Relaxed structures: Ga2S3

In Ga2S3, every S atom was replaced by O or Se. Each began in the structure of Ga2S3, and the atoms and the lattice relaxed within its symmetry.

Ga2Se3 (R-3c), held on the lattice of Ga2S3, relaxed in PBEsol (VASP):
{"group": "R-3c", "cell": {"a": 6.126, "c": 16.572}, "sites": [["Ga", "12c", 0, 0, 0.1462], ["Se", "18e", 0, 0.3024, 0.75]]}
